BaSrGe4P4 (P2/m)

This crystal was built from SrGe2P2 (R-3m) by replacing 50% of the Sr by Ba in an ordered pattern.

We optimised the atoms and lattice with plane-wave r2SCAN+rVV10 in our DFT code, keeping the symmetry. For comparison we relaxed it with rVV10 (our DFT code).

Computing times, on virtual CPUs of a shared AMD EPYC server
Method | k-points | One run
r2SCAN+rVV10 (our DFT code) | 8×5×4 | 2.3 min on 1 CPU
rVV10 (our DFT code) | 8×5×4 | 89 s on 1 CPU
r2SCAN (VASP) | 8×5×4 | not given
SCAN+rVV10 (VASP) | 8×5×4 | not given
HSE06 (our DFT code) | 8×5×4 | 93 s on 6 CPUs
One run is the wall time to compute the 10-atom cell from scratch, at fixed geometry with those k-points, plus any analysis of its bands, orbitals and charges, which differs between methods.

The formation energy's elemental references include orthorhombic P.

Formation energy (eV/atom): r2SCAN+rVV10 gives −0.457, rVV10 gives −0.453
Volume per atom (Å³): r2SCAN+rVV10 gives 22.58, rVV10 gives 24.22
Bulk modulus (GPa): rVV10 gives 44
Shear modulus (GPa): rVV10 gives 32

It has no band gap in r2SCAN+rVV10. It has none in HSE06 either.

At 0 K, r2SCAN+rVV10 finds no imaginary vibration at the zone centre. Its r2SCAN+rVV10 energy of mixing from SrGe2P2 and BaGe2P2 in the R-3m structure is +3 meV/atom.

data_BaSrGe4P4
_symmetry_space_group_name_H-M 'P2/m'
_symmetry_Int_Tables_number 10
_cell_length_a 6.75
_cell_length_b 3.904
_cell_length_c 8.858
_cell_angle_alpha 90
_cell_angle_beta 104.64
_cell_angle_gamma 90
loop_
_atom_site_label
_atom_site_fract_x
_atom_site_fract_y
_atom_site_fract_z
P1 0.0897 0.5 0.7487
P2 0.4222 0 0.2457
Ge1 0.2051 0 0.6145
Ge2 0.2923 0.5 0.3771
Ba1 0 0 0
Sr1 0.5 0.5 0

Ba has 6 P at 3.12 to 3.13 Å; Sr has 6 P at 3.07 to 3.08 Å.